Crystal record: CaMnOS (P63mc)

This crystal was derived from CaFeOS (P63mc) by replacing Fe by Mn.

The geometry is from r2SCAN (our DFT code, 500 eV cutoff) under symmetry constraints. Single-point runs followed with G0W0@r2SCAN (VASP). Values from PBEsol (our DFT code) follow a separate relaxation.

Computing times, on virtual CPUs of a shared AMD EPYC server
Method | k-points | One run
r2SCAN (our DFT code) | 11×11×3 | 1.7 min on 1 CPU
PBEsol (our DFT code) | 11×11×3 | 61 s on 1 CPU
r2SCAN (our DFT code, second run) | 11×11×3 | 80 s on 2 CPUs
HSE06 (VASP) | 6×6×2 | not given
G0W0@r2SCAN (VASP) | 4×4×1 | not given
evGW@r2SCAN (VASP) | 4×4×1 | not given
G0W0+BSE (VASP) | 8×8×2 | not given
PBEsol+DMFT (w2dynamics) | 12×12×4 | not given
One run is the wall time to compute the 8-atom cell from scratch, at fixed geometry with those k-points, plus any analysis of its bands, orbitals and charges, which differs between methods. The time of a method with +BSE in its name includes its semilocal bands and screening, but not the run whose gap it borrows. DMFT's k-points and times are for primitive cells, which can have fewer atoms, and one run covers its bands and all the iterations of its loop.

The G0W0@r2SCAN gap is rough, as its basis and k-mesh aren't fully converged. The formation energy's elemental references include antiferromagnetic fcc Mn and the S8 molecule. Bulk CaMnOS was computed with parallel spins. At its relaxed geometry under PBEsol, the lower of two antiparallel starts ends about 225 meV per magnetic atom lower, so the moment, gap and stability given are not the ground state's.

The crystal is hexagonal (P63mc). Its primitive cell in POSCAR format:
CaMnOS
1.0
3.7899 0 0
-1.895 3.2822 0
0 0 11.6367
O S Ca Mn
2 2 2 2
Direct
0 0 0.0663
0 0 0.5663
0.3333 0.6667 0.3249
0.6667 0.3333 0.8249
0.3333 0.6667 0
0.6667 0.3333 0.5
0 0 0.2316
0 0 0.7316

Property | Method and value
Band gap (eV) | r2SCAN gives 1.61, G0W0@r2SCAN gives 3.02, PBEsol gives 0.46
Formation energy (eV/atom) | r2SCAN gives −2.176, PBEsol gives −1.757
Spin moment per atom (μB) | r2SCAN gives 1.25, PBEsol gives 1.25
Volume per atom (Å³) | r2SCAN gives 18.09, PBEsol gives 17.48

In r2SCAN the valence edge is mainly S p and Mn d; the conduction edge is mainly Mn d. evGW@r2SCAN tends to overestimate gaps. The self-consistent evGW@r2SCAN in the program VASP gives a band gap of 3.66 eV. The hybrid HSE06 in our DFT code has no result, as its electronic state failed the program's own checks. Dynamical mean-field theory (PBEsol+DMFT in w2dynamics; U = 6.8 eV and J = 0.76 eV on Mn d; a static U of 8 eV on O p and 3 eV on S p) describes the paramagnet at 600 K. Such results depend on U and J, and a gap is typically 0.6 eV off. The paramagnet is an insulator, whose gap is set by a wide band with few states. It has a gap of about 3.2 eV and unscreened d moments of up to 4.8 μB. Excitons were added by the Bethe-Salpeter equation (G0W0+BSE, in VASP), on r2SCAN bands moved rigidly to the gap of G0W0@r2SCAN. The equation's k-mesh and limited bands can put its refractive index 5% off, or 10% near the absorption edge. Too narrow a borrowed gap puts the excitons too low by as much, and an index too high. In G0W0+BSE, the mean refractive index at 589 nm is 2.18.

At 0 K, r2SCAN finds no imaginary vibration at the zone centre.